Relaxed structures: Mg2HfSnO6

One point defect at a time was put into Mg2HfSnO6: Mg vacancy (site 1 of 2); Sn vacancy; Hf vacancy. The perfect cell has 40 atoms. Its lattice was held, and the atoms relaxed.

Mg2HfSnO6 (R3), relaxed in r2SCAN:
{"group": "R3", "cell": {"a": 5.249, "c": 14.147}, "sites": [["Hf", "3a", 0, 0, 0.7899], ["Mg", "3a", 0, 0, 0.502], ["Mg", "3a", 0, 0, 0.9994], ["O", "9b", 0.006, 0.7021, 0.3925], ["O", "9b", 0.0078, 0.306, 0.8933], ["Sn", "3a", 0, 0, 0.2923]]}

Mg2HfSnO6 (R3), relaxed in r2SCAN+rVV10:
{"group": "R3", "cell": {"a": 5.238, "c": 14.101}, "sites": [["Hf", "3a", 0, 0, 0.7897], ["Mg", "3a", 0, 0, 0.5019], ["Mg", "3a", 0, 0, 0.9994], ["O", "9b", 0.005, 0.7016, 0.3926], ["O", "9b", 0.0069, 0.3055, 0.8933], ["Sn", "3a", 0, 0, 0.2921]]}

A neutral Mg vacancy (site 1 of 2) in Mg2HfSnO6 (R3), 40-atom cell, spin-polarized, relaxed in r2SCAN:
{"group": "R3", "cell": {"a": 10.498, "c": 14.147}, "sites": [["Hf", "3a", 0, 0, 0.1905], ["Hf", "9b", 0.0037, 0.503, 0.2099], ["Mg", "3a", 0, 0, 0.4968], ["Mg", "9b", 0.0018, 0.4984, 0.0009], ["Mg", "9b", 0.0054, 0.5016, 0.4959], ["O", "9b", 0.0007, 0.1499, 0.6076], ["O", "9b", 0.0029, 0.8392, 0.1134], ["O", "9b", 0.0052, 0.6571, 0.6109], ["O", "9b", 0.0069, 0.3511, 0.1056], ["O", "9b", 0.0155, 0.8317, 0.4397], ["O", "9b", 0.0222, 0.2097, 0.9368], ["O", "9b", 0.1742, 0.6873, 0.4421], ["O", "9b", 0.175, 0.489, 0.9423], ["Sn", "3a", 0, 0, 0.7076], ["Sn", "9b", 0.0016, 0.5042, 0.7084]]}

A neutral Mg vacancy (site 1 of 2) in Mg2HfSnO6 (R3), 40-atom cell, spin-polarized, relaxed in PBEsol:
{"group": "R3", "cell": {"a": 10.514, "c": 14.133}, "sites": [["Hf", "3a", 0, 0, 0.1946], ["Hf", "9b", 0.0029, 0.5024, 0.2099], ["Mg", "3a", 0, 0, 0.4962], ["Mg", "9b", 0.0022, 0.4987, 0], ["Mg", "9b", 0.0047, 0.5007, 0.4966], ["O", "9b", 0.0011, 0.1502, 0.607], ["O", "9b", 0.004, 0.8406, 0.1144], ["O", "9b", 0.0055, 0.6568, 0.6104], ["O", "9b", 0.0061, 0.3519, 0.1056], ["O", "9b", 0.0157, 0.8313, 0.4395], ["O", "9b", 0.0202, 0.2069, 0.9371], ["O", "9b", 0.1734, 0.6872, 0.4418], ["O", "9b", 0.1749, 0.4888, 0.9418], ["Sn", "3a", 0, 0, 0.7076], ["Sn", "9b", 0.0022, 0.5036, 0.7083]]}

A neutral Mg vacancy (site 1 of 2) in Mg2HfSnO6 (R3), 40-atom cell, spin-polarized, relaxed in r2SCAN+rVV10:
{"group": "R3", "cell": {"a": 10.476, "c": 14.101}, "sites": [["Hf", "3a", 0, 0, 0.192], ["Hf", "9b", 0.0035, 0.5031, 0.21], ["Mg", "3a", 0, 0, 0.4969], ["Mg", "9b", 0.0019, 0.4985, 0.0007], ["Mg", "9b", 0.0049, 0.5013, 0.4964], ["O", "9b", 0.0004, 0.1498, 0.6074], ["O", "9b", 0.0027, 0.8395, 0.1134], ["O", "9b", 0.0044, 0.6564, 0.6106], ["O", "9b", 0.0061, 0.3509, 0.1056], ["O", "9b", 0.0155, 0.832, 0.4396], ["O", "9b", 0.0216, 0.2067, 0.9371], ["O", "9b", 0.1734, 0.6868, 0.4418], ["O", "9b", 0.1737, 0.4876, 0.9418], ["Sn", "3a", 0, 0, 0.7077], ["Sn", "9b", 0.002, 0.5041, 0.7086]]}

A neutral Sn vacancy in Mg2HfSnO6 (R3), 40-atom cell, spin-polarized, relaxed in r2SCAN:
{"group": "R3", "cell": {"a": 10.498, "c": 14.147}, "sites": [["Hf", "3a", 0, 0, 0.2128], ["Hf", "9b", 0.0001, 0.4996, 0.2141], ["Mg", "3a", 0, 0, 0.0022], ["Mg", "3a", 0, 0, 0.5154], ["Mg", "9b", 0.1672, 0.3383, 0.8341], ["Mg", "9b", 0.1681, 0.34, 0.3333], ["O", "9b", 0.0031, 0.6516, 0.61], ["O", "9b", 0.0057, 0.8534, 0.1082], ["O", "9b", 0.0147, 0.3337, 0.438], ["O", "9b", 0.0158, 0.8262, 0.4409], ["O", "9b", 0.0175, 0.1822, 0.9384], ["O", "9b", 0.1426, 0.6827, 0.4368], ["O", "9b", 0.1648, 0.0083, 0.5937], ["O", "9b", 0.17, 0.4849, 0.9424], ["Sn", "9b", 0.1665, 0.8331, 0.0423]]}

A neutral Sn vacancy in Mg2HfSnO6 (R3), 40-atom cell, spin-polarized, relaxed in PBEsol:
{"group": "R3", "cell": {"a": 10.514, "c": 14.133}, "sites": [["Hf", "3a", 0, 0, 0.2138], ["Hf", "9b", 0.1683, 0.3368, 0.5471], ["Mg", "3a", 0, 0, 0.003], ["Mg", "3a", 0, 0, 0.5171], ["Mg", "9b", 0.1686, 0.3417, 0.3329], ["Mg", "9b", 0.1686, 0.3375, 0.8328], ["O", "9b", 0.0033, 0.6521, 0.6108], ["O", "9b", 0.0064, 0.8548, 0.1088], ["O", "9b", 0.0151, 0.8271, 0.4417], ["O", "9b", 0.0154, 0.3348, 0.4376], ["O", "9b", 0.0186, 0.182, 0.9383], ["O", "9b", 0.1404, 0.686, 0.4373], ["O", "9b", 0.1652, 0.007, 0.592], ["O", "9b", 0.1702, 0.4848, 0.9425], ["Sn", "9b", 0.0002, 0.5001, 0.7095]]}

A neutral Sn vacancy in Mg2HfSnO6 (R3), 40-atom cell, spin-polarized, relaxed in r2SCAN+rVV10:
{"group": "R3", "cell": {"a": 10.476, "c": 14.101}, "sites": [["Hf", "3a", 0, 0, 0.213], ["Hf", "9b", 0.0003, 0.4997, 0.2143], ["Mg", "3a", 0, 0, 0.0022], ["Mg", "3a", 0, 0, 0.5147], ["Mg", "9b", 0.167, 0.3379, 0.8342], ["Mg", "9b", 0.168, 0.3399, 0.3334], ["O", "9b", 0.0025, 0.6511, 0.6098], ["O", "9b", 0.0051, 0.853, 0.1081], ["O", "9b", 0.0149, 0.3339, 0.4381], ["O", "9b", 0.0161, 0.8269, 0.4408], ["O", "9b", 0.0176, 0.1821, 0.9384], ["O", "9b", 0.1431, 0.6824, 0.4366], ["O", "9b", 0.1645, 0.0086, 0.5939], ["O", "9b", 0.1694, 0.4847, 0.9424], ["Sn", "9b", 0.1666, 0.8331, 0.0426]]}

A neutral Hf vacancy in Mg2HfSnO6 (R3), 40-atom cell, spin-polarized, relaxed in r2SCAN:
{"group": "R3", "cell": {"a": 10.498, "c": 14.147}, "sites": [["Hf", "9b", 0.1664, 0.3342, 0.5444], ["Mg", "3a", 0, 0, 0.019], ["Mg", "3a", 0, 0, 0.4994], ["Mg", "9b", 0.1662, 0.8278, 0.3357], ["Mg", "9b", 0.1687, 0.8284, 0.8315], ["O", "9b", 0.0037, 0.3515, 0.1082], ["O", "9b", 0.0046, 0.1515, 0.6085], ["O", "9b", 0.0157, 0.682, 0.9387], ["O", "9b", 0.0165, 0.1887, 0.9416], ["O", "9b", 0.0174, 0.8353, 0.4376], ["O", "9b", 0.143, 0.4606, 0.9376], ["O", "9b", 0.1624, 0.1593, 0.0967], ["O", "9b", 0.1702, 0.6839, 0.4414], ["Sn", "3a", 0, 0, 0.7098], ["Sn", "9b", 0.1673, 0.8313, 0.0439]]}

A neutral Hf vacancy in Mg2HfSnO6 (R3), 40-atom cell, spin-polarized, relaxed in PBEsol:
{"group": "R3", "cell": {"a": 10.514, "c": 14.133}, "sites": [["Hf", "9b", 0.1657, 0.334, 0.5444], ["Mg", "3a", 0, 0, 0.0195], ["Mg", "3a", 0, 0, 0.5], ["Mg", "9b", 0.1668, 0.8292, 0.3342], ["Mg", "9b", 0.1686, 0.8278, 0.8317], ["O", "9b", 0.0003, 0.652, 0.605], ["O", "9b", 0.0026, 0.3512, 0.1086], ["O", "9b", 0.0054, 0.1516, 0.6086], ["O", "9b", 0.0149, 0.185, 0.9419], ["O", "9b", 0.019, 0.8361, 0.438], ["O", "9b", 0.141, 0.4571, 0.9373], ["O", "9b", 0.1617, 0.161, 0.0972], ["O", "9b", 0.1698, 0.6844, 0.4416], ["Sn", "3a", 0, 0, 0.7107], ["Sn", "9b", 0.1693, 0.8307, 0.0433]]}

A neutral Hf vacancy in Mg2HfSnO6 (R3), 40-atom cell, spin-polarized, relaxed in r2SCAN+rVV10:
{"group": "R3", "cell": {"a": 10.476, "c": 14.101}, "sites": [["Hf", "9b", 0.1665, 0.3343, 0.5446], ["Mg", "3a", 0, 0, 0.0184], ["Mg", "3a", 0, 0, 0.4995], ["Mg", "9b", 0.1659, 0.8278, 0.3356], ["Mg", "9b", 0.1687, 0.8284, 0.8315], ["O", "9b", 0.0031, 0.3513, 0.1079], ["O", "9b", 0.0039, 0.1512, 0.6084], ["O", "9b", 0.0159, 0.682, 0.9388], ["O", "9b", 0.0168, 0.1884, 0.9415], ["O", "9b", 0.0176, 0.8355, 0.4377], ["O", "9b", 0.1435, 0.4615, 0.9373], ["O", "9b", 0.162, 0.1589, 0.097], ["O", "9b", 0.1697, 0.6836, 0.4414], ["Sn", "3a", 0, 0, 0.71], ["Sn", "9b", 0.1674, 0.8314, 0.044]]}
